Cs2V2Al2O7 (Cm)

The starting structure is that of Cs2Al2As2O7 (Imm2), with As replaced by V.

VASP relaxed the atoms and the lattice in PBE+U, with PBE PAW potentials (O, Al, V_pv, Cs_sv), a 520 eV cutoff, Gaussian smearing of 0.05 eV, U = 3.25 eV on V d and 3×3×3 k-points along the computed cell's own vectors. r2SCAN was run once at that geometry, with no U, from the same starting spins. The spins are collinear and spin–orbit coupling is left out, so no moment has an orbital part. An atom's moment is the part within a sphere round it, so the atoms' moments needn't add up to the cell's. In a test, such moments on V to Ni lay typically 0.2 to 0.4 μB from measured ordered moments. In a test, a search of spin orders like the one below ended with antiparallel spins for three in four known antiferromagnets, and with parallel ones for seven in eight ferromagnets.

Computing times, on virtual CPUs of a shared Intel Xeon server
Method | k-points | Work | Runs | Total CPU time
PBE+U (VASP) | 3×3×3 | 1 cell of 26 atoms, relaxed | 30 | 10 h
r2SCAN (VASP) | 3×3×3 | 1 cell of 26 atoms, fixed geometry | 1 | 51 min
A total includes any relaxation, mostly from another method's geometry, and further runs for band edges, spin states, other properties or references, whose cells and meshes can differ.

The atoms moved far, or the cell changed much in shape, as it relaxed. So its bonds may not be those of the starting structure. The PBE+U formation energy is against the pure elements, each relaxed by the same method but with no U on V. It includes the fitted corrections of Wang et al. (2021) that the Materials Project uses: −0.687 eV for each O and −1.700 eV for each V. In a test on known compounds, such values lay typically 0.05 eV per atom from measured enthalpies, and over 0.18 in one case of ten. It doesn't show whether the crystal is stable against other compounds.

Property | Method and value
Net spin moment of the 26-atom cell | PBE+U gives 0.00 μB, r2SCAN gives 0.00 μB
Formation energy | PBE+U gives −2.590 eV/atom
Volume | PBE+U gives 19.85 Å³ per atom

In PBE+U the state given has antiparallel spins that cancel, and a gap at the computed k-points. Its spins started with sizes of 3 μB on V. The cell was doubled to hold this order. The crystal was first relaxed from a start with parallel spins, and two other patterns of signs were then tried at that geometry. The lower lay 48 meV per atom of V below the first state, so it was relaxed in its turn and is the one given. The first had parallel spins, with a net moment of 8.00 μB for this cell. An order that wasn't tried may lie lower. The relaxation kept the symmetry of the atoms and their starting spins. Any distortions of under 0.02 Å were then averaged out. The crystal started in the space group Imm2 and ended in Cm. That change may belong to this one state at 0 K, and need not be seen in a sample.

The crystal is monoclinic (Cm). Its 26-atom cell in POSCAR format:
Cs2V2Al2O7
1.0
2.9467 -4.3709 -5.104
-2.9467 -4.3709 5.104
-8.6729 -4.3709 -5.0107
O Al V Cs
14 4 4 4
Direct
0.1444 0.7298 0.631
0.4112 0.1409 0.448
0.2169 0.5267 0.8825
0.9259 0.7801 0.8817
0.3382 0.1924 0.8817
0.6392 0.2246 0.631
0.5908 0.9005 0.8825
0.6444 0.7298 0.131
0.9112 0.1409 0.948
0.7169 0.5267 0.3825
0.4259 0.7801 0.3817
0.8382 0.1924 0.3817
0.1392 0.2246 0.131
0.0908 0.9005 0.3825
0.1416 0.2612 0.9647
0.7742 0.8938 0.9647
0.6416 0.2612 0.4647
0.2742 0.8938 0.4647
0.1335 0.7161 0.8045
0.4794 0.062 0.8045
0.6335 0.7161 0.3045
0.9794 0.062 0.3045
0.6778 0.6498 0.6724
0.0923 0.2916 0.6162
0.1778 0.6498 0.1724
0.5923 0.2916 0.1162

Spin moments in μB, in the same order of atoms:
PBE+U: −0.01 0.00 −0.06 −0.04 0.04 0.01 0.06 0.01 0.00 0.06 0.04 −0.04 −0.01 −0.06 0.00 0.00 0.00 0.00 1.58 −1.58 −1.58 1.58 0.00 0.00 0.00 0.00
r2SCAN: 0.01 0.00 −0.05 −0.04 0.04 −0.01 0.05 −0.01 0.00 0.05 0.04 −0.04 0.01 −0.05 0.00 0.00 0.00 0.00 1.36 −1.36 −1.36 1.36 0.00 0.00 0.00 0.00